CoSnTe (P21/c)

This crystal was modelled from RhSnTe (P21/c) by replacing Rh by Co.

Structure relaxed by r2SCAN in the program VASP. Also run on that structure: the hybrid HSE06 (VASP). Relaxed separately: PBEsol (VASP) and the machine-learned potential SevenNet-l3i5.

Computing times, on virtual CPUs of a shared AMD EPYC server
Method | k-points | One run
r2SCAN (VASP) | 4×4×4 | 4.8 min on 8 CPUs
PBEsol (VASP) | 4×4×4 | 3.5 min on 2 CPUs
HSE06 (VASP) | 2×2×2 | 4.9 min on 12 CPUs
sX-LDA (VASP) | 2×2×2 | 16 min on 12 CPUs
SevenNet-l3i5 | n/a | under 1 s on 1 CPU
One run is the wall time to compute the 12-atom cell from scratch, at fixed geometry with those k-points, plus any analysis of its bands, orbitals and charges, which differs between methods.

The properties listed below are for a state with no moment on Co. Spin-orbit coupling is left out of the properties listed below, though the crystal holds Te. Optical values are for the mean permittivity over polarisations, from direct transitions, broadened by 0.1 eV or more, and lack excitons, local fields and phonons. They have a k-mesh of their own (6×6×6), which can leave them a few per cent off. For HSE06 they come from the transitions of r2SCAN, all moved by the difference between the direct gaps, which can jump by a few tenths of an eV where that gap changes its k-point or its bands. The onset of absorption is not the band gap. In tests on known crystals, it was typically 23% too low in PBEsol and 8% too low in r2SCAN, but 9% too high with the hybrid HSE06. In tests on known crystals, the index and extinction at 193 nm were typically 0.1 off, and at times 0.6. A method whose gap is too narrow can find absorption in a crystal that is really transparent at that wavelength.

The crystal is monoclinic (P21/c). Its primitive cell in POSCAR format:
CoSnTe
1.0
-3.0004 5.8179 0
0 0 6.4179
6.6079 -0.0341 0
Co Sn Te
4 4 4
Direct
0.2405 0.5061 0.7231
0.7595 0.4939 0.2769
0.7595 0.0061 0.7769
0.2405 0.9939 0.2231
0.1478 0.1573 0.8426
0.8522 0.8427 0.1574
0.8522 0.6573 0.6574
0.1478 0.3427 0.3426
0.3477 0.6317 0.1318
0.6523 0.3683 0.8682
0.6523 0.1317 0.3682
0.3477 0.8683 0.6318

At 0 K, SevenNet-l3i5 finds no imaginary vibration at the zone centre.

Property | r2SCAN | HSE06 | PBEsol | SevenNet-l3i5
Band gap (eV) | 0.12 | 0.28 | 0.00 | n/a
Formation energy (eV/atom) | −0.124 | n/a | −0.262 | −0.223
Volume per atom (Å³) | 20.51 | n/a | 19.90 | 20.79
Onset of strong absorption (10 per μm), in eV | 0.88 | 1.03 | n/a | n/a
Reflectance at 589 nm (%) | 51.5 | 51.1 | 53.9 | n/a
Refractive index at 589 nm | 4.68 | 4.75 | 4.76 | n/a
Extinction coefficient at 193 nm | 2.35 | 2.50 | 2.38 | n/a
Bulk modulus (GPa) | n/a | n/a | n/a | 83